Crystal record: VW2Fe4Ga (Pmmm)

VW2Fe4Ga was modelled from V3Mn4Ga (Pmmm) by replacing Mn by Fe, then replacing 66.7% of the V by W in an ordered pattern.

Our DFT code relaxed the cell in r2SCAN, with our DFT code's soft PAW datasets, plane waves to 500 eV, Gaussian smearing of 0.1 eV. A copy was also relaxed with PBEsol (our DFT code) and the machine-learned potential PET-OMat-S.

Computing times, on virtual CPUs of a shared AMD EPYC server
Method | k-points | One run
r2SCAN (our DFT code) | 13×9×5 | 2.8 min on 1 CPU
PBEsol (our DFT code) | 13×9×5 | 1.7 min on 1 CPU
r2SCAN (our DFT code, second run) | 13×9×5 | 63 s on 2 CPUs
PET-OMat-S | n/a | under 1 s on 1 CPU
PBEsol+DMFT (w2dynamics) | 12×8×4 | not given
One run is the wall time to compute the 8-atom cell from scratch, at fixed geometry with those k-points, plus any analysis of its bands, orbitals and charges, which differs between methods. DMFT's k-points and times are for primitive cells, which can have fewer atoms, and one run covers its bands and all the iterations of its loop.

r2SCAN tends to overstate a metal's moments. The density of states is a broadened average over interpolated bands, and can be 20% or more from the value at the Fermi level itself. The spins were started parallel, and another order may lie lower.

Formation energy (eV/atom): PBEsol gives −0.027, PET-OMat-S gives 0.023
Spin moment per atom (μB): PBEsol gives 0.42
Volume per atom (Å³): PBEsol gives 12.33, PET-OMat-S gives 12.83
Bulk modulus (GPa): PBEsol gives 250, PET-OMat-S gives 195
Density of states within 0.4 eV of E_F (states/eV per atom): PBEsol gives 0.97
Shear modulus (GPa): PBEsol gives 75, PET-OMat-S gives 55
Debye temperature from elasticity (K): PBEsol gives 364, PET-OMat-S gives 315

Local-orbital PBEsol in the program CP2K has no result, as it didn't converge within the allowed steps. Dynamical mean-field theory (PBEsol+DMFT in w2dynamics; U = 6.6 eV and J = 0.82 eV on Fe d; U = 4.9 eV and J = 0.64 eV on V d) describes the paramagnet at 600 K. Such results depend on U and J. The paramagnet is a metal whose carriers scatter off the localised d electrons of Fe, so no mass enhancement is given. It has unscreened d moments of up to 1.5 μB.

At 0 K, PBEsol finds no imaginary vibration at the zone centre, though PET-OMat-S finds it unstable, with imaginary vibration in a supercell of 64 atoms (down to 27i cm⁻¹). In r2SCAN it is unstable against its elements.

Orthorhombic, Pmmm (No. 47), with a = 2.984 Å, b = 4.221 Å, c = 8.407 Å
V 1a (0, 0, 0)
W 2r (0, 1/2, 0.252)
Fe 1f (1/2, 1/2, 0), 1h (1/2, 1/2, 1/2), 2s (1/2, 0, 0.243)
Ga 1c (0, 0, 1/2)